Relaxed structures: GaAlAsSb

Films of GaAlAsSb with (11-20) faces were cut to different thicknesses. Each has the bulk's composition, and bare surfaces. Indices refer to the conventional cell of the ordered crystal (P3m1). The in-plane lattice was held at the bulk's, and all atoms relaxed.

GaAlAsSb (P3m1), relaxed in LDA (GPAW):
{"group": "P3m1", "cell": {"a": 4.12, "c": 6.801}, "sites": [["Al", "1b", "1/3", "2/3", 0.9839], ["As", "1c", "2/3", "1/3", 0.8759], ["Ga", "1c", "2/3", "1/3", 0.5152], ["Sb", "1b", "1/3", "2/3", 0.373]]}

The (11-20) surface of GaAlAsSb (P3m1), 4.1 Å film, relaxed in LDA (GPAW):
8
Lattice="6.8014 0 0 0 7.1356 0 0 0 15.0634" pbc="T T F"
Sb 4.369 1.103 6.124
As 0.99 6.046 6.396
Al 6.734 0.902 7.219
Ga 3.224 6.22 7.253
Ga 3.224 2.652 7.81
Al 6.734 4.47 7.844
As 0.99 2.478 8.667
Sb 4.369 4.671 8.939

The (11-20) surface of GaAlAsSb (P3m1), 6.2 Å film, relaxed in LDA (GPAW):
12
Lattice="6.8014 0 0 0 7.1356 0 0 0 17.1268" pbc="T T F"
Sb 4.273 1.388 6.17
As 0.885 5.842 6.389
Ga 3.187 6.303 6.889
Al 6.705 0.821 6.982
Ga 3.445 2.177 8.563
As 0.958 2.4 8.563
Sb 4.375 4.678 8.563
Al 0.271 4.852 8.563
Al 6.705 0.821 10.145
Ga 3.187 6.303 10.237
As 0.885 5.842 10.737
Sb 4.273 1.388 10.957

The (11-20) surface of GaAlAsSb (P3m1), 8.3 Å film, relaxed in LDA (GPAW):
16
Lattice="6.8014 0 0 0 7.1356 0 0 0 19.1901" pbc="T T F"
Sb 4.266 1.342 6.082
As 0.876 5.887 6.472
Ga 3.168 6.348 6.998
Al 6.627 0.82 7.091
Ga 3.4 2.258 8.388
Al 0.219 4.791 8.546
As 0.935 2.398 8.572
Sb 4.342 4.699 8.612
Sb 4.342 1.131 10.578
Al 0.219 1.223 10.644
As 0.935 5.966 10.618
Ga 3.4 5.826 10.802
Al 6.627 4.388 12.099
Ga 3.168 2.781 12.192
As 0.876 2.319 12.718
Sb 4.266 4.909 13.108
